Relaxed structures: Sc2InN3

Biaxial strain was applied to Sc2InN3 in the (10-10) plane. Positive strain is tensile. Indices refer to the conventional cell of the ordered crystal (P-3m1). On the cubic axes of the simpler crystal in which Sc and In aren't told apart, (10-10) is of the type {211}. The atoms and the rest of the lattice relaxed, so that the only stress is the imposed one.

Sc2InN3 (P-3m1), relaxed in r2SCAN:
{"group": "P-3m1", "cell": {"a": 3.232, "c": 15.641}, "sites": [["In", "2d", "1/3", "2/3", 0.6675], ["N", "2c", 0, 0, 0.245], ["N", "2d", "1/3", "2/3", 0.4201], ["N", "2d", "1/3", "2/3", 0.9175], ["Sc", "1a", 0, 0, 0], ["Sc", "1b", 0, 0, 0.5], ["Sc", "2d", "1/3", "2/3", 0.1653]]}

Sc2InN3 (P-3m1), -2% biaxial strain in the (10-10) plane, relaxed in r2SCAN:
{"group": "C2/m", "cell": {"a": 5.659, "b": 3.168, "c": 15.329, "beta": 90.3}, "sites": [["In", "4i", 0.1669, 0.5, 0.3325], ["N", "4i", 0.0009, 0, 0.245], ["N", "4i", 0.1669, 0.5, 0.0825], ["N", "4i", 0.1671, 0.5, 0.5799], ["Sc", "2a", 0, 0, 0], ["Sc", "2c", 0, 0, 0.5], ["Sc", "4i", 0.1676, 0.5, 0.8346]]}

Sc2InN3 (P-3m1), -2% biaxial strain in the (10-10) plane, relaxed in PBEsol:
{"group": "C2/m", "cell": {"a": 5.637, "b": 3.154, "c": 15.228, "beta": 90.23}, "sites": [["In", "4i", 0.1668, 0.5, 0.3323], ["N", "4i", 0.0009, 0, 0.2442], ["N", "4i", 0.1669, 0.5, 0.0824], ["N", "4i", 0.1671, 0.5, 0.5794], ["Sc", "2a", 0, 0, 0], ["Sc", "2c", 0, 0, 0.5], ["Sc", "4i", 0.1678, 0.5, 0.8348]]}

Sc2InN3 (P-3m1), -1% biaxial strain in the (10-10) plane, relaxed in r2SCAN:
{"group": "C2/m", "cell": {"a": 5.628, "b": 3.2, "c": 15.485, "beta": 90.17}, "sites": [["In", "4i", 0.1668, 0.5, 0.3325], ["N", "4i", 0.0006, 0, 0.245], ["N", "4i", 0.1669, 0.5, 0.0825], ["N", "4i", 0.1669, 0.5, 0.5799], ["Sc", "2a", 0, 0, 0], ["Sc", "2c", 0, 0, 0.5], ["Sc", "4i", 0.167, 0.5, 0.8346]]}

Sc2InN3 (P-3m1), -1% biaxial strain in the (10-10) plane, relaxed in PBEsol:
{"group": "C2/m", "cell": {"a": 5.605, "b": 3.186, "c": 15.383, "beta": 90.14}, "sites": [["In", "4i", 0.1668, 0.5, 0.3323], ["N", "4i", 0.0006, 0, 0.2442], ["N", "4i", 0.1668, 0.5, 0.0824], ["N", "4i", 0.1669, 0.5, 0.5794], ["Sc", "2a", 0, 0, 0], ["Sc", "2c", 0, 0, 0.5], ["Sc", "4i", 0.1671, 0.5, 0.8349]]}

Sc2InN3 (P-3m1), +1% biaxial strain in the (10-10) plane, relaxed in r2SCAN:
{"group": "C2/m", "cell": {"a": 5.569, "b": 3.265, "c": 15.798, "beta": 90.23}, "sites": [["In", "4i", 0.1664, 0.5, 0.6675], ["N", "4i", 0.0009, 0, 0.245], ["N", "4i", 0.1663, 0.5, 0.4201], ["N", "4i", 0.1664, 0.5, 0.9175], ["Sc", "2a", 0, 0, 0], ["Sc", "2c", 0, 0, 0.5], ["Sc", "4i", 0.1666, 0.5, 0.1653]]}

Sc2InN3 (P-3m1), +1% biaxial strain in the (10-10) plane, relaxed in PBEsol:
{"group": "C2/m", "cell": {"a": 5.544, "b": 3.25, "c": 15.694, "beta": 90.2}, "sites": [["In", "4i", 0.1664, 0.5, 0.6677], ["N", "4i", 0.001, 0, 0.2441], ["N", "4i", 0.1663, 0.5, 0.4206], ["N", "4i", 0.1664, 0.5, 0.9177], ["Sc", "2a", 0, 0, 0], ["Sc", "2c", 0, 0, 0.5], ["Sc", "4i", 0.1665, 0.5, 0.165]]}

Sc2InN3 (P-3m1), +2% biaxial strain in the (10-10) plane, relaxed in r2SCAN:
{"group": "C2/m", "cell": {"a": 5.541, "b": 3.297, "c": 15.955, "beta": 90.52}, "sites": [["In", "4i", 0.1659, 0.5, 0.6676], ["N", "4i", 0.0023, 0, 0.2449], ["N", "4i", 0.1659, 0.5, 0.9175], ["N", "4i", 0.1659, 0.5, 0.4201], ["Sc", "2a", 0, 0, 0], ["Sc", "2c", 0, 0, 0.5], ["Sc", "4i", 0.1668, 0.5, 0.1652]]}

Sc2InN3 (P-3m1), +2% biaxial strain in the (10-10) plane, relaxed in PBEsol:
{"group": "C2/m", "cell": {"a": 5.515, "b": 3.282, "c": 15.85, "beta": 90.47}, "sites": [["In", "4i", 0.1658, 0.5, 0.6678], ["N", "4i", 0.0024, 0, 0.2441], ["N", "4i", 0.1659, 0.5, 0.9177], ["N", "4i", 0.1659, 0.5, 0.4206], ["Sc", "2a", 0, 0, 0], ["Sc", "2c", 0, 0, 0.5], ["Sc", "4i", 0.1668, 0.5, 0.1649]]}

Sc2InN3 (P-3m1), +2% biaxial strain in the (10-10) plane, other dimensions held, relaxed in r2SCAN:
{"group": "C2/m", "cell": {"a": 5.598, "b": 3.297, "c": 15.955, "beta": 90.0}, "sites": [["In", "4i", 0.1666, 0.5, 0.6675], ["N", "4i", 0.0003, 0, 0.2449], ["N", "4i", 0.1665, 0.5, 0.4201], ["N", "4i", 0.1666, 0.5, 0.9175], ["Sc", "2a", 0, 0, 0], ["Sc", "2c", 0, 0, 0.5], ["Sc", "4i", 0.1657, 0.5, 0.1653]]}

Sc2InN3 (P-3m1), +2% biaxial strain in the (10-10) plane, other dimensions held, relaxed in PBEsol:
{"group": "C2/m", "cell": {"a": 5.574, "b": 3.282, "c": 15.849, "beta": 90.0}, "sites": [["In", "4i", 0.1666, 0.5, 0.6677], ["N", "4i", 0.0003, 0, 0.2441], ["N", "4i", 0.1665, 0.5, 0.4206], ["N", "4i", 0.1666, 0.5, 0.9177], ["Sc", "2a", 0, 0, 0], ["Sc", "2c", 0, 0, 0.5], ["Sc", "4i", 0.1657, 0.5, 0.165]]}
